Computed properties of LaGd5IrSe2 (Amm2)

This crystal was derived from La6IrTe2 (P-62m) by replacing 83.3% of the La by Lu in an ordered pattern, then replacing Te by Se, then replacing Lu by Gd.

Method
The DFT code relaxed the cell in PBEsol, with the DFT code's soft PAW datasets, plane waves to 420 eV, Gaussian smearing of 0.1 eV. That geometry also served for the hybrid HSE06. A copy was also relaxed with the machine-learned potential MACE-MPA-0.

Computing times, on virtual CPUs of a shared AMD EPYC server
Method | k-points | One run
PBEsol | 4×4×8 | 94 s on 8 CPUs
r2SCAN | 4×4×8 | 82 s on 8 CPUs
HSE06 | 4×4×8 | 6.3 min on 16 CPUs
MACE-MPA-0 | n/a | under 1 s on 1 CPU
One run is the wall time to compute the 9-atom cell from scratch, at fixed geometry with those k-points, plus any analysis of its bands, orbitals and charges, which differs between methods.

PBEsol: Without U the 4f levels lie too near the Fermi level. HSE06: An open 4f shell can settle in one of several states, which need not be the lowest. HSE06 tends to make a metal's bands too wide and its moments too large, so a GGA is often nearer to measurement. Bulk LaGd5IrSe2 was computed with parallel spins. At its relaxed geometry under PBEsol, the lower of two antiparallel starts ends within 15 meV per magnetic atom, so the true order is left open.

Properties
Property | PBEsol | HSE06 | MACE-MPA-0
Formation energy (eV/atom) | −0.961 | n/a | −0.899
Spin moment per atom (μB) | 4.07 | 4.31 | n/a
Volume per atom (Å³) | 24.48 | n/a | 26.38
Bulk modulus (GPa) | n/a | n/a | 61

It has no band gap in PBEsol, and the states at the Fermi level are mainly Gd d and Gd f. It has none in HSE06 either.

Stability
At 0 K, MACE-MPA-0 finds no imaginary vibration in a supercell of 18 atoms.

Structure
The crystal is orthorhombic (Amm2). Its primitive cell in fractional coordinates:
a, b, c = 8.176, 8.176, 3.859 Å; α, β, γ = 90°, 90°, 121.35°
Se 0.3334 0.6758 0.5
Se 0.6758 0.3334 0.5
Gd 0.416 0.0042 0
Gd 0.5879 0.5879 0
Gd 0.0042 0.416 0
Gd 0.7485 0.0018 0.5
Gd 0.0018 0.7485 0.5
La 0.252 0.252 0.5
Ir 0.9804 0.9804 0